Relaxed structures: Zr2TiPtSi4

One point defect at a time was put into Zr2TiPtSi4: Ti vacancy; Ti-on-Zr antisite (site 2 of 2). The perfect cell has 32 atoms. Its lattice was held, and the atoms relaxed.

Zr2TiPtSi4 (Pm), relaxed in PBE (VASP):
{"group": "Pm", "cell": {"a": 5.083, "b": 3.733, "c": 7.068, "beta": 91.08}, "sites": [["Pt", "1b", 0.3808, 0.5, 0.6132], ["Si", "1a", 0.147, 0, 0.4722], ["Si", "1a", 0.3671, 0, 0.9503], ["Si", "1b", 0.635, 0.5, 0.0634], ["Si", "1b", 0.8488, 0.5, 0.5481], ["Ti", "1a", 0.6388, 0, 0.3289], ["Zr", "1a", 0.8605, 0, 0.8262], ["Zr", "1b", 0.1219, 0.5, 0.1977]]}

A neutral Ti vacancy in Zr2TiPtSi4 (Pm), 32-atom cell, relaxed in PBE (VASP):
31
Lattice="-5.017 0 -7.0192 5.1477 0 -7.1169 5.0824 -7.4654 -0.0488" pbc="T T T"
Zr 0.747 -1.873 -12.754
Ti 3.355 -3.771 -11.868
Si 0.843 -3.775 -10.777
Si 0.962 0 -10.788
Si 4.438 -5.604 -10.309
Si -0.644 -1.861 -10.26
Pt 2.065 -5.639 -9.757
Pt 7.059 -5.553 -9.718
Pt 1.976 -1.913 -9.669
Zr 4.457 -3.68 -8.38
Zr -0.626 -3.786 -8.331
Zr -0.593 0 -8.308
Si 1.938 -3.731 -7.451
Si 7.02 -3.734 -7.5
Si -3.125 0 -7.441
Si 1.943 0 -7.427
Si 8.391 -5.609 -6.708
Si 3.309 -1.857 -6.659
Si 3.293 -5.609 -6.637
Si -1.789 -1.857 -6.588
Zr 0.682 -5.593 -5.686
Zr 5.774 -5.593 -5.737
Zr 0.692 -1.872 -5.688
Ti 3.29 -3.694 -4.8
Ti 3.267 0 -4.786
Si 0.778 -3.691 -3.709
Si 0.696 0 -3.721
Si 4.224 -5.67 -3.354
Si -0.858 -1.795 -3.305
Pt 2 -1.827 -2.689
Zr -0.692 0 -1.227

A neutral Ti-on-Zr antisite (site 2 of 2) in Zr2TiPtSi4 (Pm), 32-atom cell, relaxed in PBE (VASP):
32
Lattice="-5.017 0 -7.0192 5.1477 0 -7.1169 5.0824 -7.4654 -0.0488" pbc="T T T"
Zr 0.726 -1.885 -12.757
Ti 3.363 -3.722 -11.857
Si 5.922 -7.434 -10.915
Si 0.856 -3.724 -10.799
Si 4.424 -5.599 -10.335
Si -0.665 -1.856 -10.257
Pt 2.051 -5.599 -9.872
Pt 2.024 -1.822 -9.854
Zr 4.427 -7.441 -8.339
Zr 4.427 -3.757 -8.339
Zr -0.618 -3.729 -8.281
Si 7.026 -7.445 -7.498
Si 7.026 -3.753 -7.498
Si 1.907 -7.426 -7.359
Si 1.907 -3.773 -7.359
Si 8.456 -5.599 -6.664
Si 3.271 -1.881 -6.661
Si 3.258 -5.599 -6.615
Si -1.811 -1.852 -6.612
Zr 5.759 -5.599 -5.729
Zr 0.661 -1.848 -5.689
Ti 0.672 -5.599 -5.636
Ti 3.287 -7.452 -4.759
Ti 3.287 -3.746 -4.759
Ti 3.298 -0.01 -4.789
Si 0.774 -3.765 -3.798
Si 0.79 -0.009 -3.731
Si 4.35 -5.599 -3.219
Si -0.73 -1.877 -3.189
Pt 1.958 -1.91 -2.786
Pt 1.944 -5.599 -2.723
Zr -0.684 -0.004 -1.213
